Relaxed structures: MgCd3Zn2Se6

One point defect at a time was put into MgCd3Zn2Se6: Se vacancy (site 3 of 6); Zn-on-Cd antisite (site 1 of 3). The perfect cell has 48 atoms. Its lattice was held, and the atoms relaxed.

MgCd3Zn2Se6 (P3m1), relaxed in HSE06:
{"group": "P3m1", "cell": {"a": 4.209, "c": 20.797}, "sites": [["Cd", "1a", 0, 0, 0.4945], ["Cd", "1a", 0, 0, 0.845], ["Cd", "1b", "1/3", "2/3", 0.6696], ["Mg", "1b", "1/3", "2/3", 0.3224], ["Se", "1a", 0, 0, 0.2823], ["Se", "1a", 0, 0, 0.6218], ["Se", "1a", 0, 0, 0.9728], ["Se", "1b", "1/3", "2/3", 0.1277], ["Se", "1b", "1/3", "2/3", 0.4464], ["Se", "1b", "1/3", "2/3", 0.797], ["Zn", "1a", 0, 0, 0.1635], ["Zn", "1b", "1/3", "2/3", 0.0086]]}

A neutral Se vacancy (site 3 of 6) in MgCd3Zn2Se6 (P3m1), 48-atom cell, relaxed in HSE06:
{"group": "P3m1", "cell": {"a": 8.418, "c": 20.797}, "sites": [["Cd", "1a", 0, 0, 0.1552], ["Cd", "1a", 0, 0, 0.4708], ["Cd", "1c", "2/3", "1/3", 0.3333], ["Cd", "3d", 0.0027, 0.5014, 0.5073], ["Cd", "3d", 0.0033, 0.5016, 0.1605], ["Cd", "3d", 0.15, 0.3, 0.3395], ["Mg", "1c", "2/3", "1/3", 0.6772], ["Mg", "3d", 0.1642, 0.3283, 0.6714], ["Se", "1a", 0, 0, 0.0279], ["Se", "1a", 0, 0, 0.7169], ["Se", "1c", "2/3", "1/3", 0.2055], ["Se", "1c", "2/3", "1/3", 0.5537], ["Se", "1c", "2/3", "1/3", 0.8722], ["Se", "3d", 0.0008, 0.5004, 0.0309], ["Se", "3d", 0.0027, 0.5014, 0.3788], ["Se", "3d", 0.0038, 0.5019, 0.7146], ["Se", "3d", 0.1562, 0.3125, 0.5455], ["Se", "3d", 0.1635, 0.327, 0.21], ["Se", "3d", 0.167, 0.334, 0.8725], ["Zn", "1a", 0, 0, 0.8362], ["Zn", "1c", "2/3", "1/3", 0.9929], ["Zn", "3d", 0.0013, 0.5006, 0.8345], ["Zn", "3d", 0.1678, 0.3355, 0.9924]]}

A neutral Se vacancy (site 3 of 6) in MgCd3Zn2Se6 (P3m1), 48-atom cell, relaxed in PBEsol:
{"group": "P3m1", "cell": {"a": 8.332, "c": 20.626}, "sites": [["Cd", "1a", 0, 0, 0.1544], ["Cd", "1a", 0, 0, 0.464], ["Cd", "1c", "2/3", "1/3", 0.3336], ["Cd", "3d", 0.0035, 0.5017, 0.5067], ["Cd", "3d", 0.004, 0.502, 0.161], ["Cd", "3d", 0.1465, 0.293, 0.3404], ["Mg", "1c", "2/3", "1/3", 0.6778], ["Mg", "3d", 0.1636, 0.3272, 0.6702], ["Se", "1a", 0, 0, 0.0274], ["Se", "1a", 0, 0, 0.7184], ["Se", "1c", "2/3", "1/3", 0.2059], ["Se", "1c", "2/3", "1/3", 0.5535], ["Se", "1c", "2/3", "1/3", 0.8727], ["Se", "3d", 0.0008, 0.5004, 0.0313], ["Se", "3d", 0.0042, 0.5021, 0.3784], ["Se", "3d", 0.0053, 0.5026, 0.7156], ["Se", "3d", 0.1534, 0.3068, 0.5431], ["Se", "3d", 0.1628, 0.3257, 0.2109], ["Se", "3d", 0.1671, 0.3342, 0.8732], ["Zn", "1a", 0, 0, 0.8374], ["Zn", "1c", "2/3", "1/3", 0.9935], ["Zn", "3d", 0.0016, 0.5008, 0.8352], ["Zn", "3d", 0.1681, 0.3361, 0.9929]]}

A neutral Se vacancy (site 3 of 6) in MgCd3Zn2Se6 (P3m1), 48-atom cell, relaxed in r2SCAN:
{"group": "P3m1", "cell": {"a": 8.386, "c": 20.769}, "sites": [["Cd", "1a", 0, 0, 0.1542], ["Cd", "1a", 0, 0, 0.4691], ["Cd", "1c", "2/3", "1/3", 0.3331], ["Cd", "3d", 0.0026, 0.5013, 0.5066], ["Cd", "3d", 0.0042, 0.5021, 0.1603], ["Cd", "3d", 0.146, 0.2919, 0.3403], ["Mg", "1c", "2/3", "1/3", 0.6777], ["Mg", "3d", 0.164, 0.3281, 0.6715], ["Se", "1a", 0, 0, 0.027], ["Se", "1a", 0, 0, 0.7177], ["Se", "1c", "2/3", "1/3", 0.2054], ["Se", "1c", "2/3", "1/3", 0.5542], ["Se", "1c", "2/3", "1/3", 0.8724], ["Se", "3d", 0.0009, 0.5005, 0.0305], ["Se", "3d", 0.0041, 0.5021, 0.7153], ["Se", "3d", 0.0043, 0.5021, 0.3784], ["Se", "3d", 0.1555, 0.311, 0.5454], ["Se", "3d", 0.1631, 0.3261, 0.2106], ["Se", "3d", 0.1671, 0.3341, 0.8727], ["Zn", "1a", 0, 0, 0.8365], ["Zn", "1c", "2/3", "1/3", 0.9928], ["Zn", "3d", 0.0014, 0.5007, 0.8347], ["Zn", "3d", 0.1679, 0.3359, 0.9921]]}

A neutral Zn-on-Cd antisite (site 1 of 3) in MgCd3Zn2Se6 (P3m1), 48-atom cell, relaxed in HSE06:
{"group": "P3m1", "cell": {"a": 8.418, "c": 20.797}, "sites": [["Cd", "1a", 0, 0, 0.1549], ["Cd", "1c", "2/3", "1/3", 0.3306], ["Cd", "3d", 0.0001, 0.5001, 0.5057], ["Cd", "3d", 0.0013, 0.5007, 0.1562], ["Cd", "3d", 0.1642, 0.3284, 0.3329], ["Mg", "1c", "2/3", "1/3", 0.6777], ["Mg", "3d", 0.1654, 0.3309, 0.6749], ["Se", "1a", 0, 0, 0.0271], ["Se", "1a", 0, 0, 0.3865], ["Se", "1a", 0, 0, 0.7173], ["Se", "1c", "2/3", "1/3", 0.2031], ["Se", "1c", "2/3", "1/3", 0.5539], ["Se", "1c", "2/3", "1/3", 0.8715], ["Se", "3d", 0.0001, 0.5001, 0.0278], ["Se", "3d", 0.002, 0.501, 0.716], ["Se", "3d", 0.1591, 0.3182, 0.5501], ["Se", "3d", 0.1659, 0.3317, 0.2048], ["Se", "3d", 0.1668, 0.3336, 0.8719], ["Se", "3d", 0.5001, 0.0002, 0.3783], ["Zn", "1a", 0, 0, 0.5071], ["Zn", "1a", 0, 0, 0.8362], ["Zn", "1c", "2/3", "1/3", 0.9912], ["Zn", "3d", 0.0007, 0.5004, 0.8353], ["Zn", "3d", 0.167, 0.334, 0.9913]]}

A neutral Zn-on-Cd antisite (site 1 of 3) in MgCd3Zn2Se6 (P3m1), 48-atom cell, relaxed in PBEsol:
{"group": "P3m1", "cell": {"a": 8.332, "c": 20.626}, "sites": [["Cd", "1a", 0, 0, 0.1541], ["Cd", "1c", "2/3", "1/3", 0.3299], ["Cd", "3d", 0.0003, 0.5001, 0.5051], ["Cd", "3d", 0.0015, 0.5007, 0.1556], ["Cd", "3d", 0.164, 0.3279, 0.3322], ["Mg", "1c", "2/3", "1/3", 0.6782], ["Mg", "3d", 0.1653, 0.3307, 0.6748], ["Se", "1a", 0, 0, 0.0266], ["Se", "1a", 0, 0, 0.3864], ["Se", "1a", 0, 0, 0.7189], ["Se", "1c", "2/3", "1/3", 0.2029], ["Se", "1c", "2/3", "1/3", 0.5537], ["Se", "1c", "2/3", "1/3", 0.872], ["Se", "3d", 0.0001, 0.5, 0.0275], ["Se", "3d", 0.0024, 0.5012, 0.7175], ["Se", "3d", 0.1586, 0.3172, 0.5493], ["Se", "3d", 0.1658, 0.3316, 0.2045], ["Se", "3d", 0.1668, 0.3337, 0.8725], ["Se", "3d", 0.5, 0, 0.378], ["Zn", "1a", 0, 0, 0.5062], ["Zn", "1a", 0, 0, 0.8374], ["Zn", "1c", "2/3", "1/3", 0.9915], ["Zn", "3d", 0.0008, 0.5004, 0.8363], ["Zn", "3d", 0.1671, 0.3341, 0.9917]]}

A neutral Zn-on-Cd antisite (site 1 of 3) in MgCd3Zn2Se6 (P3m1), 48-atom cell, relaxed in r2SCAN:
{"group": "P3m1", "cell": {"a": 8.386, "c": 20.769}, "sites": [["Cd", "1a", 0, 0, 0.1539], ["Cd", "1c", "2/3", "1/3", 0.33], ["Cd", "3d", 0.0002, 0.5001, 0.5056], ["Cd", "3d", 0.0016, 0.5008, 0.1554], ["Cd", "3d", 0.1637, 0.3274, 0.3326], ["Mg", "1c", "2/3", "1/3", 0.6782], ["Mg", "3d", 0.1654, 0.3308, 0.6753], ["Se", "1a", 0, 0, 0.0262], ["Se", "1a", 0, 0, 0.3877], ["Se", "1a", 0, 0, 0.7182], ["Se", "1c", "2/3", "1/3", 0.2028], ["Se", "1c", "2/3", "1/3", 0.5546], ["Se", "1c", "2/3", "1/3", 0.8716], ["Se", "3d", 0.0001, 0.5001, 0.027], ["Se", "3d", 0.0021, 0.501, 0.7168], ["Se", "3d", 0.1586, 0.3173, 0.5505], ["Se", "3d", 0.1657, 0.3315, 0.2047], ["Se", "3d", 0.1668, 0.3337, 0.872], ["Se", "3d", 0.5001, 0.0001, 0.3784], ["Zn", "1a", 0, 0, 0.5076], ["Zn", "1a", 0, 0, 0.8366], ["Zn", "1c", "2/3", "1/3", 0.9908], ["Zn", "3d", 0.0008, 0.5004, 0.8356], ["Zn", "3d", 0.1671, 0.3341, 0.9909]]}
